Crystal record: TiMoNi4Ag2 (P-4m2)

This crystal was derived from TiNbCo4Ag2 (P-4m2; itself made from TiCo3 by substitution) by replacing Nb by Mo, then replacing Co by Ni.

The DFT code relaxed the cell in r2SCAN, with the DFT code's soft PAW datasets, plane waves to 500 eV, Gaussian smearing of 0.1 eV. A copy was also relaxed with the hybrid HSE06.

Computing times, on virtual CPUs of a shared AMD EPYC server
Method | k-points | One run
r2SCAN | 10×10×5 | 2 min on 2 CPUs
r2SCAN+rVV10 | 10×10×5 | 2.1 min on 1 CPU
HSE06 | 8×8×4 | 2.5 min on 8 CPUs
PBEsol+DMFT (w2dynamics) | 10×10×4 | not given
One run is the wall time to compute the 8-atom cell from scratch, at fixed geometry with those k-points, plus any analysis of its bands, orbitals and charges, which differs between methods. DMFT's k-points and times are for primitive cells, which can have fewer atoms, and one run covers its bands and all the iterations of its loop.

A machine-learned potential finds that this structure, once disturbed, distorts and gains at least 91 meV per atom. r2SCAN tends to overstate a metal's moments. HSE06 tends to make a metal's bands too wide and its moments too large, so a GGA is often nearer to measurement. The density of states is a broadened average over interpolated bands, and can be 20% or more from the value at the Fermi level itself. Bulk TiMoNi4Ag2 was computed with parallel spins. At its relaxed geometry under PBEsol, the lower of two antiparallel starts ends within 15 meV per magnetic atom, so the true order is left open. That test may not hold for r2SCAN, which finds much larger moments.

Formation energy (eV/atom): r2SCAN gives 0.255, HSE06 gives 0.283
Spin moment per atom (μB): r2SCAN gives 0.52, HSE06 gives 0.53
Volume per atom (Å³): r2SCAN gives 13.51, HSE06 gives 13.64
Density of states at E_F (states/eV per atom): r2SCAN gives 0.69, HSE06 gives 0.29

It has no band gap in r2SCAN, and the states at the Fermi level are mainly Ni d, Mo d and Ti d. It has none in HSE06 either. PBEsol in a DFT program disagrees on the density of states at E_F, giving 1.44 states/eV per atom. The machine-learned potential SevenNet-0 disagrees on the formation energy, giving 0.025 eV/atom. The hybrid HISS in a DFT program has no result, as its electronic state failed the program's own checks. Dynamical mean-field theory (PBEsol+DMFT in w2dynamics; U = 3.2 eV and J = 0.53 eV on Mo d; U = 8.5 eV and J = 0.93 eV on Ni d; U = 3.7 eV and J = 0.57 eV on Ti d) describes the paramagnet at 600 K. Such results depend on U and J. The paramagnet is a bad metal, in which d electrons of Mo scatter too strongly to form quasiparticles, so it has no mass enhancement. It has unscreened d moments of up to 2.0 μB.

At 0 K, the machine-learned potential SevenNet-0 finds a vibration that is very soft or unstable. In r2SCAN it is unstable against its elements.

The crystal is tetragonal (P-4m2). Its primitive cell in extended XYZ format, in Å:
8
Lattice="3.696 0 0 0 3.696 0 0 0 7.9091" pbc="T T T"
Ti 0 0 0
Ni 1.848 1.848 0
Ni 0 1.848 1.893
Ni 1.848 1.848 3.955
Ni 1.848 0 6.016
Mo 0 0 3.955
Ag 1.848 0 1.933
Ag 0 1.848 5.976